Relaxed structures: Nb2Sn3S7Se3

In Nb2Sn3S7Se3, a fraction x of the Nb atoms was replaced by Ta. Every composition used one cell of 15 atoms with 2 of these sites, and the atoms and the lattice relaxed.

Nb2Sn3S7Se3 (Cm), relaxed in rev-vdW-DF2 (VASP):
{"group": "Cm", "cell": {"a": 13.462, "b": 3.612, "c": 14.55, "beta": 94.65}, "sites": [["Nb", "2a", 0.217, 0, 0.6063], ["Nb", "2a", 0.3784, 0, 0.1941], ["S", "2a", 0.0445, 0, 0.684], ["S", "2a", 0.1403, 0.5, 0.5056], ["S", "2a", 0.1685, 0, 0.9156], ["S", "2a", 0.2675, 0.5, 0.7198], ["S", "2a", 0.3324, 0.5, 0.0801], ["S", "2a", 0.431, 0, 0.8791], ["S", "2a", 0.4572, 0.5, 0.2943], ["Se", "2a", 0.0632, 0.5, 0.1192], ["Se", "2a", 0.2188, 0, 0.2635], ["Se", "2a", 0.3797, 0, 0.5419], ["Sn", "2a", 0.001, 0, 0.9934], ["Sn", "2a", 0.0992, 0.5, 0.8009], ["Sn", "2a", 0.3014, 0.5, 0.4021]]}

TaNbSn3S7Se3 (Cm), relaxed in rev-vdW-DF2 (VASP):
{"group": "Cm", "cell": {"a": 13.483, "b": 3.613, "c": 14.576, "beta": 94.51}, "sites": [["Nb", "2a", 0.3787, 0, 0.1937], ["S", "2a", 0.0451, 0, 0.685], ["S", "2a", 0.138, 0.5, 0.5061], ["S", "2a", 0.1695, 0, 0.9159], ["S", "2a", 0.2666, 0.5, 0.7181], ["S", "2a", 0.3335, 0.5, 0.0797], ["S", "2a", 0.4325, 0, 0.8794], ["S", "2a", 0.4575, 0.5, 0.294], ["Se", "2a", 0.0641, 0.5, 0.1191], ["Se", "2a", 0.2198, 0, 0.2626], ["Se", "2a", 0.3766, 0, 0.5426], ["Sn", "2a", 0.0016, 0, 0.9941], ["Sn", "2a", 0.1005, 0.5, 0.8023], ["Sn", "2a", 0.3034, 0.5, 0.4016], ["Ta", "2a", 0.2124, 0, 0.6058]]}

Ta2Sn3S7Se3 (Cm), relaxed in rev-vdW-DF2 (VASP):
{"group": "Cm", "cell": {"a": 13.508, "b": 3.611, "c": 14.631, "beta": 94.21}, "sites": [["S", "2a", 0.0452, 0, 0.6854], ["S", "2a", 0.1391, 0.5, 0.5076], ["S", "2a", 0.1683, 0, 0.9153], ["S", "2a", 0.2665, 0.5, 0.7189], ["S", "2a", 0.3332, 0.5, 0.0808], ["S", "2a", 0.4316, 0, 0.8795], ["S", "2a", 0.458, 0.5, 0.2921], ["Se", "2a", 0.063, 0.5, 0.1176], ["Se", "2a", 0.2211, 0, 0.2621], ["Se", "2a", 0.3771, 0, 0.5431], ["Sn", "2a", 0.0008, 0, 0.9931], ["Sn", "2a", 0.0998, 0.5, 0.8018], ["Sn", "2a", 0.3014, 0.5, 0.4023], ["Ta", "2a", 0.2142, 0, 0.6069], ["Ta", "2a", 0.3806, 0, 0.1936]]}
